Relaxed structures: Hf3ZrN4

Biaxial strain was applied to Hf3ZrN4 in the (001) plane. Positive strain is tensile. Indices refer to the conventional cell of the ordered crystal (Cmmm). On the cubic axes of the simpler crystal in which Zr and Hf aren't told apart, (001) is of the type {110}. The atoms and the rest of the lattice relaxed, so that the only stress is the imposed one.

Hf3ZrN4 (Cmmm), -1% biaxial strain in the (001) plane, relaxed in PBE (VASP):
{"group": "Cmmm", "cell": {"a": 6.377, "b": 9.008, "c": 3.239}, "sites": [["Hf", "2a", 0, 0, 0], ["Hf", "4f", 0.25, 0.25, 0.5], ["N", "4h", 0.2428, 0, 0.5], ["N", "4i", 0, 0.2465, 0], ["Zr", "2b", 0, 0.5, 0]]}

Hf3ZrN4 (Cmmm), +1% biaxial strain in the (001) plane, relaxed in PBE (VASP):
{"group": "Cmmm", "cell": {"a": 6.505, "b": 9.19, "c": 3.194}, "sites": [["Hf", "2a", 0, 0, 0], ["Hf", "4f", 0.25, 0.25, 0.5], ["N", "4h", 0.242, 0, 0.5], ["N", "4i", 0, 0.2461, 0], ["Zr", "2b", 0, 0.5, 0]]}

Hf3ZrN4 (Cmmm), +2% biaxial strain in the (001) plane, relaxed in PBE (VASP):
{"group": "Cmmm", "cell": {"a": 6.57, "b": 9.281, "c": 3.173}, "sites": [["Hf", "2a", 0, 0, 0], ["Hf", "4f", 0.25, 0.25, 0.5], ["N", "4h", 0.2416, 0, 0.5], ["N", "4i", 0, 0.2459, 0], ["Zr", "2b", 0, 0.5, 0]]}

Hf3ZrN4 (Cmmm), +2% biaxial strain in the (001) plane, other dimensions held, relaxed in PBE (VASP):
{"group": "Cmmm", "cell": {"a": 6.57, "b": 9.281, "c": 3.216}, "sites": [["Hf", "2a", 0, 0, 0], ["Hf", "4f", 0.25, 0.25, 0.5], ["N", "4h", 0.2414, 0, 0.5], ["N", "4i", 0, 0.2458, 0], ["Zr", "2b", 0, 0.5, 0]]}
